Relaxed structures: Cd2ZnSTe2

In Cd2ZnSTe2, every Zn atom was replaced by Mg or Hg. Each began in the structure of Cd2ZnSTe2, and the atoms and the lattice relaxed within its symmetry.

Cd2ZnSTe2 (Cm), relaxed in r2SCAN:
{"group": "Cm", "cell": {"a": 14.387, "b": 4.372, "c": 6.179, "beta": 114.8}, "sites": [["Cd", "2a", 0.0043, 0, 0.9705], ["Cd", "2a", 0.3446, 0, 0.3619], ["S", "2a", 0.0081, 0.5, 0.7489], ["Te", "2a", 0.163, 0, 0.4368], ["Te", "2a", 0.3274, 0.5, 0.062], ["Zn", "2a", 0.1526, 0.5, 0.6698]]}

Cd2ZnSTe2 (Cm), relaxed in PBEsol:
{"group": "Cm", "cell": {"a": 14.266, "b": 4.331, "c": 6.12, "beta": 114.85}, "sites": [["Cd", "2a", 0.0041, 0, 0.9706], ["Cd", "2a", 0.3448, 0, 0.3621], ["S", "2a", 0.0079, 0.5, 0.7495], ["Te", "2a", 0.1634, 0, 0.4364], ["Te", "2a", 0.3275, 0.5, 0.062], ["Zn", "2a", 0.1524, 0.5, 0.6695]]}

Cd2MgSTe2 (Cm), relaxed in r2SCAN:
{"group": "Cm", "cell": {"a": 14.718, "b": 4.458, "c": 6.246, "beta": 114.87}, "sites": [["Cd", "2a", 0.0017, 0, 0.9692], ["Cd", "2a", 0.3463, 0, 0.3629], ["Mg", "2a", 0.151, 0.5, 0.6701], ["S", "2a", 0.0032, 0.5, 0.7527], ["Te", "2a", 0.1647, 0, 0.4198], ["Te", "2a", 0.3331, 0.5, 0.0753]]}

Cd2MgSTe2 (Cm), relaxed in PBEsol:
{"group": "Cm", "cell": {"a": 14.624, "b": 4.417, "c": 6.199, "beta": 114.97}, "sites": [["Cd", "2a", 0.0016, 0, 0.9696], ["Cd", "2a", 0.3468, 0, 0.3627], ["Mg", "2a", 0.1504, 0.5, 0.6699], ["S", "2a", 0.002, 0.5, 0.7539], ["Te", "2a", 0.1655, 0, 0.4178], ["Te", "2a", 0.3337, 0.5, 0.0761]]}

Cd2HgSTe2 (Cm), relaxed in r2SCAN:
{"group": "Cm", "cell": {"a": 14.866, "b": 4.49, "c": 6.301, "beta": 115.06}, "sites": [["Cd", "2a", 0.3469, 0, 0.3648], ["Cd", "2a", 0.4994, 0.5, 0.9648], ["Hg", "2a", 0.1546, 0.5, 0.6701], ["S", "2a", 0.4992, 0, 0.7563], ["Te", "2a", 0.1642, 0, 0.4095], ["Te", "2a", 0.3358, 0.5, 0.0845]]}

Cd2HgSTe2 (Cm), relaxed in PBEsol:
{"group": "Cm", "cell": {"a": 14.719, "b": 4.444, "c": 6.244, "beta": 115.07}, "sites": [["Cd", "2a", 0.347, 0, 0.3649], ["Cd", "2a", 0.4994, 0.5, 0.9652], ["Hg", "2a", 0.1543, 0.5, 0.67], ["S", "2a", 0.4994, 0, 0.7564], ["Te", "2a", 0.1644, 0, 0.4093], ["Te", "2a", 0.3356, 0.5, 0.0841]]}
